Relaxed structures: SnGeSi2O8

In SnGeSi2O8, every Sn atom was replaced by Hf or Pb. Each began in the structure of SnGeSi2O8, and the atoms and the lattice relaxed within its symmetry.

SnGeSi2O8 (Immm), relaxed in LDA (GPAW):
{"group": "Immm", "cell": {"a": 5.719, "b": 6.108, "c": 6.247}, "sites": [["Ge", "2a", 0, 0, 0], ["O", "4i", 0, 0, 0.3167], ["O", "4j", 0, 0.5, 0.1797], ["O", "8n", 0.2356, 0.2097, 0], ["Si", "4f", 0.246, 0.5, 0], ["Sn", "2b", 0, 0.5, 0.5]]}

SnGeSi2O8 (Immm), relaxed in LAK (VASP):
{"group": "Immm", "cell": {"a": 5.761, "b": 6.153, "c": 6.328}, "sites": [["Ge", "2a", 0, 0, 0], ["O", "4i", 0, 0, 0.318], ["O", "4j", 0, 0.5, 0.1786], ["O", "8n", 0.2357, 0.2106, 0], ["Si", "4f", 0.245, 0.5, 0], ["Sn", "2b", 0, 0.5, 0.5]]}

SnGeSi2O8 (Immm), relaxed in B3LYP (VASP):
{"group": "Immm", "cell": {"a": 5.764, "b": 6.177, "c": 6.351}, "sites": [["Ge", "2a", 0, 0, 0], ["O", "4i", 0, 0, 0.3184], ["O", "4j", 0, 0.5, 0.1784], ["O", "8n", 0.2346, 0.2099, 0], ["Si", "4f", 0.2453, 0.5, 0], ["Sn", "2b", 0, 0.5, 0.5]]}

SnGeSi2O8 (Immm), relaxed in HSE06 (VASP):
{"group": "Immm", "cell": {"a": 5.711, "b": 6.122, "c": 6.291}, "sites": [["Ge", "2a", 0, 0, 0], ["O", "4i", 0, 0, 0.3177], ["O", "4j", 0, 0.5, 0.1789], ["O", "8n", 0.234, 0.2098, 0], ["Si", "4f", 0.2456, 0.5, 0], ["Sn", "2b", 0, 0.5, 0.5]]}

SnGeSi2O8 (Immm), relaxed in WC (SIESTA):
{"group": "Immm", "cell": {"a": 5.817, "b": 6.173, "c": 6.335}, "sites": [["Ge", "2a", 0, 0, 0], ["O", "4i", 0, 0, 0.3183], ["O", "4j", 0, 0.5, 0.178], ["O", "8n", 0.2346, 0.2107, 0], ["Si", "4f", 0.2458, 0.5, 0], ["Sn", "2b", 0, 0.5, 0.5]]}

HfGeSi2O8 (Immm), relaxed in LAK (VASP):
{"group": "Immm", "cell": {"a": 5.788, "b": 6.172, "c": 6.375}, "sites": [["Ge", "2a", 0, 0, 0], ["Hf", "2b", 0, 0.5, 0.5], ["O", "4i", 0, 0, 0.3179], ["O", "4j", 0, 0.5, 0.1792], ["O", "8n", 0.2341, 0.2125, 0], ["Si", "4f", 0.2416, 0.5, 0]]}

HfGeSi2O8 (Immm), relaxed in WC (SIESTA):
{"group": "Immm", "cell": {"a": 5.817, "b": 6.176, "c": 6.365}, "sites": [["Ge", "2a", 0, 0, 0], ["Hf", "2b", 0, 0.5, 0.5], ["O", "4i", 0, 0, 0.3179], ["O", "4j", 0, 0.5, 0.1804], ["O", "8n", 0.2356, 0.2118, 0], ["Si", "4f", 0.2416, 0.5, 0]]}

PbGeSi2O8 (Immm), relaxed in LDA (GPAW):
{"group": "Immm", "cell": {"a": 5.818, "b": 6.16, "c": 6.36}, "sites": [["Ge", "2a", 0, 0, 0], ["O", "4i", 0, 0, 0.3189], ["O", "4j", 0, 0.5, 0.1742], ["O", "8n", 0.2268, 0.213, 0], ["Pb", "2b", 0, 0.5, 0.5], ["Si", "4f", 0.245, 0.5, 0]]}

PbGeSi2O8 (Immm), relaxed in LAK (VASP):
{"group": "Immm", "cell": {"a": 5.879, "b": 6.214, "c": 6.465}, "sites": [["Ge", "2a", 0, 0, 0], ["O", "4i", 0, 0, 0.3205], ["O", "4j", 0, 0.5, 0.1723], ["O", "8n", 0.2254, 0.2144, 0], ["Pb", "2b", 0, 0.5, 0.5], ["Si", "4f", 0.2435, 0.5, 0]]}

PbGeSi2O8 (Immm), relaxed in B3LYP (VASP):
{"group": "Immm", "cell": {"a": 5.861, "b": 6.229, "c": 6.475}, "sites": [["Ge", "2a", 0, 0, 0], ["O", "4i", 0, 0, 0.3208], ["O", "4j", 0, 0.5, 0.1731], ["O", "8n", 0.2262, 0.2129, 0], ["Pb", "2b", 0, 0.5, 0.5], ["Si", "4f", 0.2438, 0.5, 0]]}

PbGeSi2O8 (Immm), relaxed in HSE06 (VASP):
{"group": "Immm", "cell": {"a": 5.804, "b": 6.169, "c": 6.406}, "sites": [["Ge", "2a", 0, 0, 0], ["O", "4i", 0, 0, 0.3201], ["O", "4j", 0, 0.5, 0.1739], ["O", "8n", 0.2259, 0.2125, 0], ["Pb", "2b", 0, 0.5, 0.5], ["Si", "4f", 0.2442, 0.5, 0]]}

PbGeSi2O8 (Immm), relaxed in WC (SIESTA):
{"group": "Immm", "cell": {"a": 5.92, "b": 6.232, "c": 6.461}, "sites": [["Ge", "2a", 0, 0, 0], ["O", "4i", 0, 0, 0.3207], ["O", "4j", 0, 0.5, 0.1723], ["O", "8n", 0.2257, 0.2141, 0], ["Pb", "2b", 0, 0.5, 0.5], ["Si", "4f", 0.2448, 0.5, 0]]}
